Relaxed structures: Mg3Cd3Hg9PTe14

A second P atom was put on Te sites at different distances from the first, in P-doped MgCdHg3Te5. All runs used one cell of 30 atoms, in which the atoms and the lattice relaxed.

Mg3Cd3Hg9PTe14 (Cm), relaxed in r2SCAN:
{"group": "Cm", "cell": {"a": 7.963, "b": 13.795, "c": 18.903, "beta": 98.63}, "sites": [["Cd", "2a", 0.1013, 0, 0.3898], ["Cd", "4b", 0.1432, 0.3474, 0.3902], ["Hg", "2a", 0.0368, 0.5, 0.5975], ["Hg", "2a", 0.2422, 0.5, 0.2237], ["Hg", "2a", 0.4348, 0.5, 0.8022], ["Hg", "4b", 0.0301, 0.1645, 0.5968], ["Hg", "4b", 0.2338, 0.1668, 0.1995], ["Hg", "4b", 0.4337, 0.1669, 0.8022], ["Mg", "2a", 0.3388, 0, 0.0014], ["Mg", "4b", 0.3366, 0.334, 0.0015], ["P", "2a", 0.2827, 0.5, 0.3547], ["Te", "2a", 0.0818, 0.5, 0.7497], ["Te", "2a", 0.1824, 0, 0.5451], ["Te", "2a", 0.3917, 0, 0.1507], ["Te", "2a", 0.4883, 0.5, 0.9543], ["Te", "4b", 0.0817, 0.1667, 0.7491], ["Te", "4b", 0.1789, 0.3324, 0.5452], ["Te", "4b", 0.2817, 0.1667, 0.351], ["Te", "4b", 0.3783, 0.338, 0.1507], ["Te", "4b", 0.4866, 0.1672, 0.9542]]}

Mg3Cd3Hg9PTe14 (Cm), relaxed in PBEsol:
{"group": "Cm", "cell": {"a": 7.893, "b": 13.669, "c": 18.759, "beta": 98.9}, "sites": [["Cd", "2a", 0.102, 0, 0.3899], ["Cd", "4b", 0.1436, 0.3473, 0.3905], ["Hg", "2a", 0.0359, 0.5, 0.597], ["Hg", "2a", 0.2423, 0.5, 0.223], ["Hg", "2a", 0.4345, 0.5, 0.8015], ["Hg", "4b", 0.0305, 0.1649, 0.5964], ["Hg", "4b", 0.2341, 0.1668, 0.2002], ["Hg", "4b", 0.4336, 0.1668, 0.8016], ["Mg", "2a", 0.3396, 0, 0.0018], ["Mg", "4b", 0.3376, 0.334, 0.002], ["P", "2a", 0.2826, 0.5, 0.3548], ["Te", "2a", 0.081, 0.5, 0.749], ["Te", "2a", 0.1814, 0, 0.5447], ["Te", "2a", 0.3916, 0, 0.1521], ["Te", "2a", 0.4882, 0.5, 0.9536], ["Te", "4b", 0.081, 0.1667, 0.7484], ["Te", "4b", 0.1784, 0.3325, 0.5448], ["Te", "4b", 0.2819, 0.1667, 0.3518], ["Te", "4b", 0.378, 0.3381, 0.152], ["Te", "4b", 0.4867, 0.1672, 0.9536]]}

Mg3Cd3Hg9P2Te13 (Cm), close pair, relaxed in r2SCAN:
{"group": "Cm", "cell": {"a": 7.907, "b": 13.721, "c": 18.639, "beta": 98.22}, "sites": [["Cd", "2a", 0.1068, 0, 0.4021], ["Cd", "4b", 0.1476, 0.3473, 0.397], ["Hg", "2a", 0.2461, 0.5, 0.2267], ["Hg", "2a", 0.4355, 0.5, 0.798], ["Hg", "2a", 0.4914, 0, 0.5857], ["Hg", "4b", 0.0464, 0.1453, 0.5874], ["Hg", "4b", 0.2354, 0.1661, 0.203], ["Hg", "4b", 0.4295, 0.1643, 0.7984], ["Mg", "2a", 0.3352, 0, 0.0007], ["Mg", "4b", 0.3331, 0.334, 0.0008], ["P", "2a", 0.1807, 0, 0.5418], ["P", "2a", 0.2885, 0.5, 0.3593], ["Te", "2a", 0.0806, 0.5, 0.7439], ["Te", "2a", 0.3952, 0, 0.1523], ["Te", "2a", 0.4847, 0.5, 0.9525], ["Te", "4b", 0.0789, 0.1676, 0.7443], ["Te", "4b", 0.1828, 0.3325, 0.5519], ["Te", "4b", 0.285, 0.1661, 0.3555], ["Te", "4b", 0.3801, 0.3377, 0.1523], ["Te", "4b", 0.4836, 0.1673, 0.9527]]}

Mg3Cd3Hg9P2Te13 (Cm), close pair, relaxed in PBEsol:
{"group": "Cm", "cell": {"a": 7.842, "b": 13.609, "c": 18.436, "beta": 98.14}, "sites": [["Cd", "2a", 0.0596, 0.5, 0.5978], ["Cd", "4b", 0.019, 0.1527, 0.6031], ["Hg", "2a", 0.1743, 0, 0.4139], ["Hg", "2a", 0.2321, 0.5, 0.2029], ["Hg", "2a", 0.4217, 0.5, 0.7742], ["Hg", "4b", 0.1205, 0.3536, 0.413], ["Hg", "4b", 0.2374, 0.1648, 0.2025], ["Hg", "4b", 0.431, 0.1661, 0.7962], ["Mg", "2a", 0.3319, 0, 0.9989], ["Mg", "4b", 0.3336, 0.334, 0.9988], ["P", "2a", 0.3777, 0.5, 0.6405], ["P", "2a", 0.4858, 0, 0.4583], ["Te", "2a", 0.0863, 0, 0.2567], ["Te", "2a", 0.1826, 0.5, 0.0484], ["Te", "2a", 0.2711, 0, 0.8463], ["Te", "4b", 0.0879, 0.3325, 0.2565], ["Te", "4b", 0.1834, 0.1673, 0.0482], ["Te", "4b", 0.2859, 0.3377, 0.8463], ["Te", "4b", 0.3811, 0.1661, 0.6433], ["Te", "4b", 0.4837, 0.3327, 0.4482]]}

Mg3Cd3Hg9P2Te13 (P1), far pair, relaxed in r2SCAN:
30
Lattice="-6.8314 -3.9453 -0.0183 0.0046 -7.8986 -0.0103 2.3124 1.3386 18.5331" pbc="T T T"
Mg -4.541 -7.887 0.042
Mg -0.002 -7.899 0.047
Mg -2.268 -3.956 0.04
Te -4.56 -5.26 0.921
Te 0.01 -5.263 0.928
Te -2.276 -1.328 0.932
Hg -4.789 -5.395 3.821
Hg 0.013 -4.967 3.822
Hg -2.02 -1.456 3.83
Te -4.547 -10.524 4.552
Te -2.269 -6.58 4.554
P 0.008 -2.628 4.639
Hg 0.02 -2.666 7.113
Hg -4.563 -10.505 7.364
Hg -2.225 -6.559 7.367
Te -4.565 -7.857 8.337
Te -2.237 -3.913 8.344
Te 0.012 -0.059 8.358
Cd -4.721 -7.976 11.215
Cd 0.032 -7.664 11.218
Cd -2.054 -4.031 11.221
P 0.024 -5.253 11.926
Te -2.256 -9.193 11.993
Te -4.526 -5.241 12
Hg 0.029 -5.25 14.373
Hg -2.244 -9.193 14.817
Hg -4.521 -5.238 14.827
Te -4.595 -10.466 15.747
Te -2.179 -6.525 15.758
Te 0.026 -2.696 15.757

Mg3Cd3Hg9P2Te13 (P1), far pair, relaxed in PBEsol:
30
Lattice="-6.7703 -3.9108 -0.01 0.0094 -7.8381 0.0079 2.2941 1.2846 18.3313" pbc="T T T"
Mg -4.498 -7.825 0.049
Mg -2.242 -3.923 0.041
Mg -0.004 -0.005 0.048
Te -4.514 -5.216 0.94
Te 0.013 -5.226 0.95
Te -2.258 -1.315 0.943
Hg -4.739 -5.357 3.799
Hg 0.02 -4.953 3.809
Hg -2.003 -1.449 3.801
Te -4.5 -10.45 4.53
Te -2.247 -6.538 4.523
P 0.009 -2.618 4.608
Hg 0.021 -2.656 7.069
Hg -4.512 -10.441 7.316
Hg -2.205 -6.527 7.31
Te -4.522 -7.81 8.268
Te -2.216 -3.898 8.267
Te 0.011 -0.07 8.273
Cd -4.673 -7.942 11.109
Cd 0.039 -7.634 11.117
Cd -2.031 -4.028 11.107
P 0.027 -5.24 11.81
Te -2.23 -9.151 11.862
Te -4.484 -5.227 11.86
Hg 0.032 -5.247 14.25
Hg -4.477 -5.228 14.663
Hg -2.225 -1.318 14.654
Te -4.547 -10.417 15.578
Te -2.158 -6.508 15.579
Te 0.028 -2.707 15.57
